Relaxed structures: LuNbSe6

In a sheet of LuNbSe6, every Lu atom was replaced by Sc, Y or La. Each began in the structure of LuNbSe6, and the atoms and the in-plane lattice relaxed within its symmetry.

A sheet of LuNbSe6, relaxed in PBEsol (GPAW):
8
Lattice="5.2576 0 0 0 3.5374 0 0 0 19.6079" pbc="T T F"
Se 2.157 1.769 6.491
Se 4.685 1.769 6.495
Nb 3.421 0 7.991
Se 0.784 0 8.978
Se 3.416 1.769 9.975
Lu 0.792 1.769 11.12
Se 2.165 0 12.782
Se 5.07 0 13.147

A sheet of LuNbSe6, relaxed in LDA (VASP):
8
Lattice="5.2213 0 0 0 3.5133 0 0 0 19.6079" pbc="T T F"
Se 2.139 1.757 6.496
Se 4.658 1.757 6.499
Nb 3.398 0 8.007
Se 0.78 0 8.987
Se 3.394 1.757 9.996
Lu 0.789 1.757 11.118
Se 2.155 0 12.761
Se 5.02 0 13.114

A sheet of LuNbSe6, relaxed in PBE (SIESTA):
8
Lattice="5.4463 0 0 0 3.6396 0 0 0 19.6079" pbc="T T F"
Se 2.285 1.82 6.462
Se 4.829 1.82 6.461
Nb 3.559 0 7.999
Se 0.823 0 8.978
Se 3.553 1.82 9.986
Lu 0.826 1.82 11.125
Se 2.19 0 12.819
Se 5.235 0 13.148

A sheet of ScNbSe6, relaxed in PBEsol (GPAW):
8
Lattice="5.2362 0 0 0 3.4788 0 0 0 19.6428" pbc="T T F"
Se 2.159 1.739 6.533
Se 4.684 1.739 6.535
Nb 3.421 0 8.052
Se 0.796 0 9.053
Se 3.421 1.739 10.049
Sc 0.803 1.739 11.104
Se 2.107 0 12.716
Se 5.009 0 13.022

A sheet of ScNbSe6, relaxed in PBE (SIESTA):
8
Lattice="5.4291 0 0 0 3.5841 0 0 0 19.6428" pbc="T T F"
Se 2.283 1.792 6.506
Se 4.837 1.792 6.504
Nb 3.562 0 8.052
Se 0.836 0 9.055
Se 3.56 1.792 10.049
Sc 0.834 1.792 11.107
Se 2.132 0 12.759
Se 5.179 0 13.03

A sheet of YNbSe6, relaxed in PBEsol (GPAW):
8
Lattice="5.2636 0 0 0 3.5749 0 0 0 19.7683" pbc="T T F"
Se 2.142 1.787 6.537
Se 4.671 1.787 6.543
Nb 3.405 0 8.023
Se 0.767 0 9.01
Se 3.402 1.787 9.992
Y 0.781 1.787 11.218
Se 2.211 0 12.891
Se 5.137 0 13.324

A sheet of YNbSe6, relaxed in PBE (SIESTA):
8
Lattice="5.4632 0 0 0 3.6773 0 0 0 19.7683" pbc="T T F"
Se 2.29 1.839 6.511
Se 4.817 1.839 6.512
Nb 3.555 0 8.048
Se 0.812 0 9.007
Se 3.549 1.839 10.018
Y 0.821 1.839 11.214
Se 2.228 0 12.922
Se 5.298 0 13.306

A sheet of LaNbSe6, relaxed in PBEsol (GPAW):
8
Lattice="5.2595 0 0 0 3.6612 0 0 0 19.8171" pbc="T T F"
Se 2.086 1.831 6.47
Se 4.596 1.831 6.482
Nb 3.337 0 7.936
Se 0.706 0 8.927
Se 3.337 1.831 9.862
La 0.726 1.831 11.339
Se 2.372 0 13.041
Se 0.079 0 13.664

A sheet of LaNbSe6, relaxed in LDA (VASP):
8
Lattice="5.2211 0 0 0 3.6376 0 0 0 19.8171" pbc="T T F"
Se 2.061 1.819 6.475
Se 4.572 1.819 6.486
Nb 3.312 0 7.944
Se 0.701 0 8.935
Se 3.313 1.819 9.876
La 0.72 1.819 11.336
Se 2.366 0 13.027
Se 0.068 0 13.642

A sheet of LaNbSe6, relaxed in PBE (SIESTA):
8
Lattice="5.4768 0 0 0 3.7713 0 0 0 19.8171" pbc="T T F"
Se 2.246 1.886 6.448
Se 4.752 1.886 6.456
Nb 3.496 0 7.97
Se 0.754 0 8.916
Se 3.495 1.886 9.893
La 0.775 1.886 11.327
Se 2.394 0 13.055
Se 0.039 0 13.657

A sheet of ScNbSe6, held on the lattice of LuNbSe6, relaxed in PBEsol (GPAW):
8
Lattice="5.2569 0 0 0 3.5369 0 0 0 19.6079" pbc="T T F"
Se 2.173 1.768 6.551
Se 4.698 1.768 6.553
Nb 3.436 0 8.049
Se 0.799 0 9.053
Se 3.436 1.768 10.029
Sc 0.808 1.768 11.084
Se 2.108 0 12.68
Se 5.03 0 12.979

A sheet of ScNbSe6, held on the lattice of LuNbSe6, relaxed in PBE (SIESTA):
8
Lattice="5.4482 0 0 0 3.6402 0 0 0 19.6079" pbc="T T F"
Se 2.3 1.82 6.52
Se 4.845 1.82 6.517
Nb 3.575 0 8.054
Se 0.839 0 9.054
Se 3.574 1.82 10.031
Sc 0.84 1.82 11.091
Se 2.134 0 12.726
Se 5.199 0 12.985
